Relaxed structures: LaCmBr3Cl3

A uniaxial stress strained LaCmBr3Cl3 along [11-20]. Positive strain is tensile. The atoms and the rest of the lattice relaxed, so that the only stress is the imposed one.

LaCmBr3Cl3 (P-6), spin-polarized, relaxed in PBEsol (VASP):
{"group": "P-6", "cell": {"a": 7.613, "c": 4.292}, "sites": [["Br", "3j", 0.3709, 0.091, 0], ["Cl", "3k", 0.0816, 0.6769, 0.5], ["Cm", "1f", "2/3", "1/3", 0.5], ["La", "1c", "1/3", "2/3", 0]]}

LaCmBr3Cl3 (P-6), -3% uniaxial strain along [11-20], spin-polarized, relaxed in PBEsol (VASP):
{"group": "Pm", "cell": {"a": 7.383, "b": 4.356, "c": 7.561, "beta": 119.2}, "sites": [["Br", "1b", 0.364, 0.5, 0.0897], ["Br", "1b", 0.7218, 0.5, 0.6274], ["Br", "1b", 0.9128, 0.5, 0.2788], ["Cl", "1a", 0.0791, 0, 0.6763], ["Cl", "1a", 0.3238, 0, 0.4076], ["Cl", "1a", 0.5993, 0, 0.92], ["Cm", "1a", 0.6646, 0, 0.3301], ["La", "1b", 0.3347, 0.5, 0.6701]]}

LaCmBr3Cl3 (P-6), -1.5% uniaxial strain along [11-20], spin-polarized, relaxed in PBEsol (VASP):
{"group": "Pm", "cell": {"a": 7.497, "b": 4.323, "c": 7.588, "beta": 119.6}, "sites": [["Br", "1a", 0.3685, 0, 0.2794], ["Br", "1a", 0.7231, 0, 0.0905], ["Br", "1a", 0.9073, 0, 0.6279], ["Cl", "1b", 0.0823, 0.5, 0.4061], ["Cl", "1b", 0.322, 0.5, 0.9195], ["Cl", "1b", 0.5963, 0.5, 0.6765], ["Cm", "1b", 0.6662, 0.5, 0.3317], ["La", "1a", 0.3343, 0, 0.6685]]}

LaCmBr3Cl3 (P-6), +1.5% uniaxial strain along [11-20], spin-polarized, relaxed in PBEsol (VASP):
{"group": "Pm", "cell": {"a": 7.638, "b": 4.261, "c": 7.638, "beta": 119.24}, "sites": [["Br", "1b", 0.0897, 0.5, 0.7195], ["Br", "1b", 0.2826, 0.5, 0.3744], ["Br", "1b", 0.6271, 0.5, 0.9073], ["Cl", "1a", 0.4053, 0, 0.0831], ["Cl", "1a", 0.6761, 0, 0.5934], ["Cl", "1a", 0.9185, 0, 0.3219], ["Cm", "1a", 0.3334, 0, 0.6682], ["La", "1b", 0.6672, 0.5, 0.3323]]}

LaCmBr3Cl3 (P-6), +3% uniaxial strain along [11-20], spin-polarized, relaxed in PBEsol (VASP):
{"group": "Pm", "cell": {"a": 7.663, "b": 4.232, "c": 7.665, "beta": 118.48}, "sites": [["Br", "1b", 0.0888, 0.5, 0.7188], ["Br", "1b", 0.2852, 0.5, 0.3781], ["Br", "1b", 0.6255, 0.5, 0.9057], ["Cl", "1a", 0.4058, 0, 0.0846], ["Cl", "1a", 0.6756, 0, 0.5914], ["Cl", "1a", 0.9178, 0, 0.3204], ["Cm", "1a", 0.3341, 0, 0.6702], ["La", "1b", 0.6674, 0.5, 0.3309]]}

LaCmBr3Cl3 (P-6), +3% uniaxial strain along [11-20], other dimensions held, spin-polarized, relaxed in PBEsol (VASP):
{"group": "Pm", "cell": {"a": 7.669, "b": 4.292, "c": 7.669, "beta": 118.52}, "sites": [["Br", "1a", 0.0948, 0, 0.3762], ["Br", "1a", 0.2821, 0, 0.911], ["Br", "1a", 0.6211, 0, 0.714], ["Cl", "1b", 0.4107, 0.5, 0.3267], ["Cl", "1b", 0.677, 0.5, 0.0819], ["Cl", "1b", 0.9152, 0.5, 0.5915], ["Cm", "1b", 0.3301, 0.5, 0.6662], ["La", "1a", 0.669, 0, 0.3325]]}
